Relaxed structures: Rh4Ni3Ge

In Rh4Ni3Ge, a fraction x of the Ge atoms was replaced by Sn. Every composition used one cell of 16 atoms with 2 of these sites, and the atoms and the lattice relaxed.

Rh8Ni6SnGe (Cmmm), spin-polarized, relaxed in r2SCAN (doubtful):
{"group": "Cmmm", "cell": {"a": 5.476, "b": 13.989, "c": 5.468}, "sites": [["Ge", "2d", 0, 0, 0.5], ["Ni", "2a", 0, 0, 0], ["Ni", "2c", 0, 0.5, 0.5], ["Ni", "4i", 0, 0.2528, 0], ["Ni", "4j", 0, 0.2515, 0.5], ["Rh", "16r", 0.2441, 0.1293, 0.2541], ["Sn", "2b", 0, 0.5, 0]]}

Rh4Ni3Sn (I4/mmm), spin-polarized, relaxed in PBEsol:
{"group": "I4/mmm", "cell": {"a": 3.826, "c": 14.32}, "sites": [["Ni", "2a", 0, 0, 0], ["Ni", "4e", 0, 0, 0.2484], ["Rh", "8g", 0, 0.5, 0.1331], ["Sn", "2b", 0, 0, 0.5]]}

Rh4Ni3Sn (started in I4/mmm), spin-polarized, relaxed in r2SCAN (doubtful):
{"group": "Fmmm", "cell": {"a": 5.48, "b": 5.48, "c": 14.302}, "sites": [["Ni", "4a", 0, 0, 0], ["Ni", "8i", 0, 0, 0.2507], ["Rh", "16j", 0.25, 0.25, 0.1329], ["Sn", "4b", 0, 0, 0.5]]}
